Relaxed structures: W3Mo2N5

One point defect at a time was put into W3Mo2N5: Mo vacancy; W vacancy (site 2 of 2); O interstitial. The perfect cell has 40 atoms. Its lattice was held, and the atoms relaxed.

W3Mo2N5 (P-6m2), relaxed in PBEsol (Quantum ESPRESSO):
{"group": "P-6m2", "cell": {"a": 2.841, "c": 14.312}, "sites": [["Mo", "2g", 0, 0, 0.4016], ["N", "1f", "2/3", "1/3", 0.5], ["N", "2i", "2/3", "1/3", 0.1013], ["N", "2i", "2/3", "1/3", 0.2984], ["W", "1a", 0, 0, 0], ["W", "2g", 0, 0, 0.2015]]}

A neutral Mo vacancy in W3Mo2N5 (P-6m2), 40-atom cell, relaxed in PBEsol (Quantum ESPRESSO):
{"group": "P3m1", "cell": {"a": 5.683, "c": 14.312}, "sites": [["Mo", "1a", 0, 0, 0.5901], ["Mo", "3d", 0.5001, 0.0003, 0.4015], ["Mo", "3d", 0.5025, 0.005, 0.5974], ["N", "1b", "1/3", "2/3", 0.1051], ["N", "1b", "1/3", "2/3", 0.3043], ["N", "1b", "1/3", "2/3", 0.494], ["N", "1b", "1/3", "2/3", 0.6969], ["N", "1b", "1/3", "2/3", 0.8985], ["N", "3d", 0.3313, 0.1656, 0.1044], ["N", "3d", 0.3319, 0.166, 0.6984], ["N", "3d", 0.334, 0.167, 0.8987], ["N", "3d", 0.3361, 0.1681, 0.5009], ["N", "3d", 0.3361, 0.1681, 0.2983], ["W", "1a", 0, 0, 0.0026], ["W", "1a", 0, 0, 0.2096], ["W", "1a", 0, 0, 0.7959], ["W", "3d", 0.5014, 0.0028, 0.7975], ["W", "3d", 0.5016, 0.0032, 0.0005], ["W", "3d", 0.5017, 0.0034, 0.203]]}

A neutral W vacancy (site 2 of 2) in W3Mo2N5 (P-6m2), 40-atom cell, relaxed in PBEsol (Quantum ESPRESSO):
{"group": "P3m1", "cell": {"a": 5.683, "c": 14.312}, "sites": [["Mo", "1a", 0, 0, 0.3911], ["Mo", "1a", 0, 0, 0.5942], ["Mo", "3d", 0.5024, 0.0048, 0.3991], ["Mo", "3d", 0.5025, 0.005, 0.5982], ["N", "1b", "1/3", "2/3", 0.1052], ["N", "1b", "1/3", "2/3", 0.2941], ["N", "1b", "1/3", "2/3", 0.4949], ["N", "1b", "1/3", "2/3", 0.7026], ["N", "1b", "1/3", "2/3", 0.9035], ["N", "3d", 0.3313, 0.1656, 0.4959], ["N", "3d", 0.3321, 0.1661, 0.9027], ["N", "3d", 0.3342, 0.1671, 0.7029], ["N", "3d", 0.3358, 0.1679, 0.0991], ["N", "3d", 0.3363, 0.1681, 0.2999], ["W", "1a", 0, 0, 0.0088], ["W", "1a", 0, 0, 0.8009], ["W", "3d", 0.5002, 0.0005, 0.2016], ["W", "3d", 0.5014, 0.0028, 0.7999], ["W", "3d", 0.5022, 0.0043, 0.0018]]}

A neutral O interstitial in W3Mo2N5 (P-6m2), 40-atom cell, relaxed in PBEsol (Quantum ESPRESSO):
{"group": "P3m1", "cell": {"a": 5.683, "c": 14.312}, "sites": [["Mo", "1b", "1/3", "2/3", 0.3911], ["Mo", "1b", "1/3", "2/3", 0.5989], ["Mo", "3d", 0.3258, 0.1629, 0.6052], ["Mo", "3d", 0.3715, 0.1857, 0.4158], ["N", "1c", "2/3", "1/3", 0.1019], ["N", "1c", "2/3", "1/3", 0.2929], ["N", "1c", "2/3", "1/3", 0.5177], ["N", "1c", "2/3", "1/3", 0.7046], ["N", "1c", "2/3", "1/3", 0.9015], ["N", "3d", 0.1635, 0.3269, 0.0945], ["N", "3d", 0.1655, 0.3311, 0.8988], ["N", "3d", 0.1664, 0.3329, 0.7035], ["N", "3d", 0.1718, 0.3437, 0.5062], ["N", "3d", 0.1815, 0.363, 0.2777], ["O", "1a", 0, 0, 0.3755], ["W", "1b", "1/3", "2/3", 0.1837], ["W", "1b", "1/3", "2/3", 0.7969], ["W", "1b", "1/3", "2/3", 0.9928], ["W", "3d", 0.3342, 0.1671, 0.1979], ["W", "3d", 0.3349, 0.1675, 0.8003], ["W", "3d", 0.3375, 0.1687, 0.9986]]}
